Computed properties of MgSnBi2 (R3m)

This crystal was derived from HgSnBi2 (R3m; itself made from InSb by substitution) by replacing Hg by Mg.

VASP relaxed the cell in PBE, with PBE PAW potentials (Mg, Sn_d, Bi_d), a 450 eV cutoff, Gaussian smearing of 0.1 eV. A copy was also relaxed with the machine-learned potential PET-MAD-S 1.6.

Computing times, on virtual CPUs of a shared server
Method | k-points | One run
PBE (VASP) | 9×9×9 | 3 min on 1 CPU
PET-MAD-S 1.6 | n/a | under 1 s on 1 CPU
One run is the wall time to compute the 4-atom cell from scratch, at fixed geometry with those k-points, plus any analysis of its bands, orbitals and charges, which differs between methods.

The density of states is a broadened average over interpolated bands, and can be 20% or more from the value at the Fermi level itself. The Fermi velocity is from interpolated bands, which at times puts it 10 to 20% too low.

Property | Method and value
Formation energy (eV/atom) | PBE gives 0.011, PET-MAD-S 1.6 gives −0.035
Volume per atom (Å³) | PBE gives 38.39, PET-MAD-S 1.6 gives 37.46
Bulk modulus (GPa) | PET-MAD-S 1.6 gives 29
Density of states at E_F (states/eV per atom) | PBE gives 0.20
Mean Fermi velocity (10⁵ m/s) | PBE gives 4.0

It has no band gap in PBE, and the states at the Fermi level are mainly Bi p. Local-orbital PBE in the program CP2K has no result, as it failed a test of convergence.

At 0 K, PET-MAD-S 1.6 finds a vibration that is very soft or unstable.

Trigonal, R3m (No. 160, hexagonal axes), with a = 4.843 Å, c = 22.678 Å
Sn 3a (0, 0, 0.5080)
Mg 3a (0, 0, 0.9853)
Bi 3a (0, 0, 0.1198), 3a (0, 0, 0.6370)